Relaxed structures: In2AlAs2Sb

In In2AlAs2Sb, every As atom was replaced by N or P. Each began in the structure of In2AlAs2Sb, and the atoms and the lattice relaxed within its symmetry.

In2AlN2Sb (P3m1), unstable to distortion according to a learned potential, relaxed in PBEsol (VASP):
{"group": "P3m1", "cell": {"a": 3.257, "c": 11.694}, "sites": [["Al", "1b", "1/3", "2/3", 0.8914], ["In", "1a", 0, 0, 0.1276], ["In", "1c", "2/3", "1/3", 0.6529], ["N", "1a", 0, 0, 0.9379], ["N", "1b", "1/3", "2/3", 0.7319], ["Sb", "1c", "2/3", "1/3", 0.4083]]}
